Crystal record: Cu3SSe2 (P4/nmm)

Cu3SSe2 was modelled from Fe3SSe2 (P4/nmm; itself made from FeSe by substitution) by replacing Fe by Cu.

Method
VASP relaxed the cell in rev-vdW-DF2, with PBE PAW potentials (S, Cu, Se), a 500 eV cutoff, Gaussian smearing of 0.1 eV.

Computing times, on virtual CPUs of a shared server
Method | k-points | One run
rev-vdW-DF2 (VASP) | 8×8×2 | not given
r2SCAN (GPAW) | 8×8×2 | 5.8 min on 8 CPUs
One run is the wall time to compute the 12-atom cell from scratch, at fixed geometry with those k-points, plus any analysis of its bands, orbitals and charges, which differs between methods.

A machine-learned potential finds that this structure, once disturbed, distorts and gains at least 19 meV per atom. The density of states is a broadened average over interpolated bands, and can be 20% or more from the value at the Fermi level itself. The formation energy's elemental references include the S8 molecule.

Structure
Tetragonal, P4/nmm (No. 129, origin choice 1), with a = 3.732 Å, c = 15.688 Å
S 2c (1/2, 0, 0.4275)
Cu 4f (0, 0, 0.3424), 2a (0, 0, 0)
Se 2c (0, 1/2, 0.2407), 2c (1/2, 0, 0.1001)

Properties
Method | Formation energy (eV/atom) | Volume per atom (Å³) | Density of states within 0.4 eV of E_F (states/eV per atom)
rev-vdW-DF2 | −0.105 | 18.21 | 0.75

It has no band gap in rev-vdW-DF2, and the states at the Fermi level are mainly Cu d and Se p. Local-orbital LDA in the program SIESTA disagrees on the volume per atom, giving 16.82 Å³.